Crystal record: BiSb3Zr4O14 (R-3m)

This crystal was modelled from Bi2Sn2O7 (Fd-3m) by replacing 75% of the Bi by Sb in an ordered pattern, then replacing Sn by Zr.

Structure relaxed by PBE in the program VASP. Also run on that structure: the hybrid HSE06@PBE (GPAW). Relaxed separately: the machine-learned potential MACE-MPA-0+D3(BJ).

Computing times, on virtual CPUs of a shared server
Method | k-points | One run
PBE (VASP) | 3×3×3 | not given
mBJ (VASP) | 3×3×3 | not given
HSE06@PBE (GPAW) | 2×2×2 | 7.6 min on 6 CPUs
MACE-MPA-0+D3(BJ) | n/a | 1.3 s on 1 CPU
One run is the wall time to compute the 22-atom cell from scratch, at fixed geometry with those k-points, plus any analysis of its bands, orbitals and charges, which differs between methods.

A machine-learned potential finds that this structure, once disturbed, distorts and gains at least 123 meV per atom. Spin-orbit coupling is left out of the properties listed below, though the crystal holds Bi.

data_BiSb3Zr4O14
_symmetry_space_group_name_H-M 'R-3m'
_symmetry_Int_Tables_number 166
_cell_length_a 7.57
_cell_length_b 7.57
_cell_length_c 18.54
_cell_angle_alpha 90
_cell_angle_beta 90
_cell_angle_gamma 120
loop_
_atom_site_label
_atom_site_fract_x
_atom_site_fract_y
_atom_site_fract_z
O1 0 0 0.1289
O2 0.0535 0.5267 0.1116
O3 0.3865 0.1933 0.0292
Zr1 0 0 0.5
Zr2 0 0.5 0
Bi1 0 0 0
Sb1 0 0.5 0.5

At 0 K, MACE-MPA-0+D3(BJ) finds it unstable, with imaginary vibration at the zone centre (down to 240i cm⁻¹).

Band gap (eV): PBE gives 2.12, HSE06@PBE gives 3.21
Formation energy (eV/atom): PBE gives −2.304, MACE-MPA-0+D3(BJ) gives −2.473
Volume per atom (Å³): PBE gives 13.94, MACE-MPA-0+D3(BJ) gives 13.83
Bulk modulus (GPa): MACE-MPA-0+D3(BJ) gives 168
Harmonic-mean electron mass (m_e): PBE gives 0.559
Harmonic-mean hole mass (m_e): PBE gives 2.13

In PBE the gap is direct; the valence edge is mainly O p and Sb s; the conduction edge is mainly Sb p and Zr d.